Hf5Ti3Cr6 (Pm)

Hf5Ti3Cr6 was derived from Ti4Mo3 (R-3m) by replacing 62.5% of the Ti by Hf in an ordered pattern, then replacing Mo by Cr.

Our DFT code relaxed the cell in r2SCAN, with our DFT code's soft PAW datasets, plane waves to 500 eV, Gaussian smearing of 0.1 eV. That geometry also served for the hybrid HSE06 (our DFT code). A copy was also relaxed with PBEsol (our DFT code).

Computing times, on virtual CPUs of a shared Intel Xeon server
Method | k-points | One run
r2SCAN (our DFT code) | 7×5×4 | 2.6 min on 4 CPUs
r2SCAN (VASP) | 7×5×4 | not given
PBEsol (our DFT code) | 7×5×4 | 89 s on 4 CPUs
HSE06 (our DFT code) | 7×5×4 | 6.2 min on 8 CPUs
HSE12s (our DFT code) | 7×5×4 | 7.2 min on 8 CPUs
One run is the wall time to compute the 14-atom cell from scratch, at fixed geometry with those k-points, plus any analysis of its bands, orbitals and charges, which differs between methods.

The cell's proportions changed by 100% as it relaxed. The properties listed below are for a state with no moment on Cr. HSE06 tends to make a metal's bands too wide and its moments too large, so a GGA is often nearer to measurement. The density of states is a broadened average over interpolated bands, and can be 20% or more from the value at the Fermi level itself.

Monoclinic, Pm (No. 6), with a = 7.184 Å, b = 3.137 Å, c = 10.197 Å, β = 99.4°
Ti 1a (0.854, 0, 0.3113), 1b (0.851, 1/2, 0.8109), 1a (0.292, 0, 0.4365)
Hf 1a (0.138, 0, 0.6908), 1b (0.141, 1/2, 0.2027), 1b (0.292, 1/2, 0.9369), 1b (0.711, 1/2, 0.0680), 1a (0.708, 0, 0.5646)
Cr 1a (0.995, 0, 0.9890), 1b (0.013, 1/2, 0.4781), 1a (0.451, 0, 0.1785), 1b (0.446, 1/2, 0.6643), 1a (0.555, 0, 0.8285), 1b (0.554, 1/2, 0.3398)

Method | Formation energy (eV/atom) | Volume per atom (Å³) | Density of states within 0.4 eV of E_F (states/eV per atom)
r2SCAN | 0.240 | 16.19 | 1.12
HSE06 | n/a | n/a | 0.77
PBEsol | 0.113 | 15.72 | 1.22

It has no band gap in r2SCAN. It has none in HSE06 or HSE12s either.

At 0 K, the machine-learned potential PET-OMat-S finds no imaginary vibration in a supercell of 56 atoms. In r2SCAN it is unstable against its elements.